Relaxed structures: CoPt4Ni3Si4

Biaxial strain was applied to CoPt4Ni3Si4 in the (001) plane. Positive strain is tensile. Indices refer to the conventional cell of the ordered crystal (Pm). The atoms and the rest of the lattice relaxed, so that the only stress is the imposed one.

CoPt4Ni3Si4 (Pm), relaxed in PBEsol (VASP):
{"group": "Pm", "cell": {"a": 5.819, "b": 3.679, "c": 7.023, "beta": 92.0}, "sites": [["Co", "1a", 0.9592, 0, 0.8365], ["Ni", "1a", 0.3546, 0, 0.0564], ["Ni", "1b", 0.1537, 0.5, 0.5615], ["Ni", "1b", 0.6351, 0.5, 0.9416], ["Pt", "1a", 0.4631, 0, 0.6836], ["Pt", "1a", 0.8584, 0, 0.4396], ["Pt", "1b", 0.0372, 0.5, 0.1534], ["Pt", "1b", 0.5186, 0.5, 0.3272], ["Si", "1a", 0.2541, 0, 0.3695], ["Si", "1a", 0.7447, 0, 0.1097], ["Si", "1b", 0.2443, 0.5, 0.8683], ["Si", "1b", 0.7769, 0.5, 0.6528]]}

CoPt4Ni3Si4 (Pm), -3% biaxial strain in the (001) plane, relaxed in r2SCAN (VASP):
{"group": "Pm", "cell": {"a": 5.705, "b": 3.566, "c": 7.288, "beta": 91.19}, "sites": [["Co", "1a", 0.9577, 0, 0.836], ["Ni", "1a", 0.3549, 0, 0.0544], ["Ni", "1b", 0.1567, 0.5, 0.5663], ["Ni", "1b", 0.6378, 0.5, 0.9398], ["Pt", "1a", 0.463, 0, 0.6849], ["Pt", "1a", 0.8553, 0, 0.4402], ["Pt", "1b", 0.0385, 0.5, 0.153], ["Pt", "1b", 0.5173, 0.5, 0.3179], ["Si", "1a", 0.2539, 0, 0.3705], ["Si", "1a", 0.7461, 0, 0.1122], ["Si", "1b", 0.2408, 0.5, 0.8673], ["Si", "1b", 0.7781, 0.5, 0.6574]]}

CoPt4Ni3Si4 (Pm), -3% biaxial strain in the (001) plane, relaxed in PBEsol (VASP):
{"group": "Pm", "cell": {"a": 5.645, "b": 3.568, "c": 7.295, "beta": 91.2}, "sites": [["Co", "1a", 0.9585, 0, 0.8341], ["Ni", "1a", 0.3519, 0, 0.0544], ["Ni", "1b", 0.1591, 0.5, 0.5645], ["Ni", "1b", 0.639, 0.5, 0.9397], ["Pt", "1a", 0.4622, 0, 0.6871], ["Pt", "1a", 0.8524, 0, 0.4412], ["Pt", "1b", 0.039, 0.5, 0.1574], ["Pt", "1b", 0.5199, 0.5, 0.3138], ["Si", "1a", 0.2562, 0, 0.3717], ["Si", "1a", 0.7474, 0, 0.1113], ["Si", "1b", 0.2377, 0.5, 0.8679], ["Si", "1b", 0.7766, 0.5, 0.6569]]}

CoPt4Ni3Si4 (Pm), -1.5% biaxial strain in the (001) plane, relaxed in r2SCAN (VASP):
{"group": "Pm", "cell": {"a": 5.793, "b": 3.621, "c": 7.149, "beta": 91.6}, "sites": [["Co", "1a", 0.957, 0, 0.8366], ["Ni", "1a", 0.3563, 0, 0.0557], ["Ni", "1b", 0.1537, 0.5, 0.5654], ["Ni", "1b", 0.636, 0.5, 0.9407], ["Pt", "1a", 0.4632, 0, 0.683], ["Pt", "1a", 0.859, 0, 0.4387], ["Pt", "1b", 0.0382, 0.5, 0.1512], ["Pt", "1b", 0.5168, 0.5, 0.3253], ["Si", "1a", 0.2537, 0, 0.3697], ["Si", "1a", 0.7453, 0, 0.1114], ["Si", "1b", 0.2439, 0.5, 0.8677], ["Si", "1b", 0.7771, 0.5, 0.6546]]}

CoPt4Ni3Si4 (Pm), -1.5% biaxial strain in the (001) plane, relaxed in PBEsol (VASP):
{"group": "Pm", "cell": {"a": 5.732, "b": 3.623, "c": 7.148, "beta": 91.62}, "sites": [["Co", "1a", 0.9586, 0, 0.8357], ["Ni", "1a", 0.3534, 0, 0.0555], ["Ni", "1b", 0.1562, 0.5, 0.5629], ["Ni", "1b", 0.6367, 0.5, 0.9408], ["Pt", "1a", 0.4626, 0, 0.6849], ["Pt", "1a", 0.8561, 0, 0.4404], ["Pt", "1b", 0.0383, 0.5, 0.155], ["Pt", "1b", 0.5195, 0.5, 0.3213], ["Si", "1a", 0.2553, 0, 0.3699], ["Si", "1a", 0.746, 0, 0.1111], ["Si", "1b", 0.241, 0.5, 0.8677], ["Si", "1b", 0.7765, 0.5, 0.6549]]}

CoPt4Ni3Si4 (Pm), +1.5% biaxial strain in the (001) plane, relaxed in r2SCAN (VASP):
{"group": "Pm", "cell": {"a": 5.97, "b": 3.732, "c": 6.921, "beta": 92.29}, "sites": [["Co", "1a", 0.9578, 0, 0.8368], ["Ni", "1a", 0.3593, 0, 0.0586], ["Ni", "1b", 0.1484, 0.5, 0.563], ["Ni", "1b", 0.6344, 0.5, 0.9417], ["Pt", "1a", 0.4626, 0, 0.682], ["Pt", "1a", 0.8624, 0, 0.4368], ["Pt", "1b", 0.0368, 0.5, 0.1487], ["Pt", "1b", 0.5147, 0.5, 0.3358], ["Si", "1a", 0.251, 0, 0.3703], ["Si", "1a", 0.744, 0, 0.107], ["Si", "1b", 0.2512, 0.5, 0.8699], ["Si", "1b", 0.7774, 0.5, 0.6495]]}

CoPt4Ni3Si4 (Pm), +1.5% biaxial strain in the (001) plane, relaxed in PBEsol (VASP):
{"group": "Pm", "cell": {"a": 5.907, "b": 3.734, "c": 6.911, "beta": 92.33}, "sites": [["Co", "1a", 0.9608, 0, 0.837], ["Ni", "1a", 0.3556, 0, 0.0574], ["Ni", "1b", 0.1514, 0.5, 0.5602], ["Ni", "1b", 0.6341, 0.5, 0.9421], ["Pt", "1a", 0.4639, 0, 0.6829], ["Pt", "1a", 0.8598, 0, 0.439], ["Pt", "1b", 0.0356, 0.5, 0.1521], ["Pt", "1b", 0.5173, 0.5, 0.332], ["Si", "1a", 0.2521, 0, 0.3699], ["Si", "1a", 0.7434, 0, 0.1073], ["Si", "1b", 0.2479, 0.5, 0.8695], ["Si", "1b", 0.7779, 0.5, 0.6507]]}

CoPt4Ni3Si4 (Pm), +3% biaxial strain in the (001) plane, relaxed in r2SCAN (VASP):
{"group": "Pm", "cell": {"a": 6.058, "b": 3.787, "c": 6.822, "beta": 92.5}, "sites": [["Co", "1a", 0.9607, 0, 0.8364], ["Ni", "1a", 0.3614, 0, 0.0607], ["Ni", "1b", 0.1454, 0.5, 0.5623], ["Ni", "1b", 0.6345, 0.5, 0.9418], ["Pt", "1a", 0.4613, 0, 0.6821], ["Pt", "1a", 0.8625, 0, 0.4359], ["Pt", "1b", 0.0356, 0.5, 0.1475], ["Pt", "1b", 0.5128, 0.5, 0.3399], ["Si", "1a", 0.2483, 0, 0.3716], ["Si", "1a", 0.7438, 0, 0.1035], ["Si", "1b", 0.2557, 0.5, 0.8716], ["Si", "1b", 0.7779, 0.5, 0.6467]]}

CoPt4Ni3Si4 (Pm), +3% biaxial strain in the (001) plane, relaxed in PBEsol (VASP):
{"group": "Pm", "cell": {"a": 5.994, "b": 3.789, "c": 6.806, "beta": 92.56}, "sites": [["Co", "1a", 0.9644, 0, 0.837], ["Ni", "1a", 0.3572, 0, 0.059], ["Ni", "1b", 0.1488, 0.5, 0.5593], ["Ni", "1b", 0.6335, 0.5, 0.9424], ["Pt", "1a", 0.4644, 0, 0.6825], ["Pt", "1a", 0.8602, 0, 0.4383], ["Pt", "1b", 0.0333, 0.5, 0.1507], ["Pt", "1b", 0.5154, 0.5, 0.3359], ["Si", "1a", 0.2494, 0, 0.3711], ["Si", "1a", 0.7425, 0, 0.104], ["Si", "1b", 0.252, 0.5, 0.8713], ["Si", "1b", 0.779, 0.5, 0.6484]]}

CoPt4Ni3Si4 (Pm), +3% biaxial strain in the (001) plane, other dimensions held, relaxed in r2SCAN (VASP):
{"group": "Pm", "cell": {"a": 6.058, "b": 3.787, "c": 7.029, "beta": 92.04}, "sites": [["Co", "1a", 0.9523, 0, 0.8328], ["Ni", "1a", 0.3665, 0, 0.0626], ["Ni", "1b", 0.1433, 0.5, 0.5671], ["Ni", "1b", 0.6372, 0.5, 0.9407], ["Pt", "1a", 0.4553, 0, 0.6837], ["Pt", "1a", 0.8641, 0, 0.4328], ["Pt", "1b", 0.0399, 0.5, 0.1436], ["Pt", "1b", 0.5108, 0.5, 0.3433], ["Si", "1a", 0.251, 0, 0.3725], ["Si", "1a", 0.7494, 0, 0.1054], ["Si", "1b", 0.257, 0.5, 0.8706], ["Si", "1b", 0.7732, 0.5, 0.645]]}

CoPt4Ni3Si4 (Pm), +3% biaxial strain in the (001) plane, other dimensions held, relaxed in PBEsol (VASP):
{"group": "Pm", "cell": {"a": 5.994, "b": 3.789, "c": 7.023, "beta": 92.06}, "sites": [["Co", "1a", 0.9595, 0, 0.8349], ["Ni", "1a", 0.3611, 0, 0.0601], ["Ni", "1b", 0.147, 0.5, 0.5638], ["Ni", "1b", 0.6367, 0.5, 0.9413], ["Pt", "1a", 0.459, 0, 0.6832], ["Pt", "1a", 0.8603, 0, 0.4363], ["Pt", "1b", 0.0376, 0.5, 0.1486], ["Pt", "1b", 0.5137, 0.5, 0.3364], ["Si", "1a", 0.2515, 0, 0.3715], ["Si", "1a", 0.7476, 0, 0.1066], ["Si", "1b", 0.2523, 0.5, 0.8705], ["Si", "1b", 0.7737, 0.5, 0.6467]]}
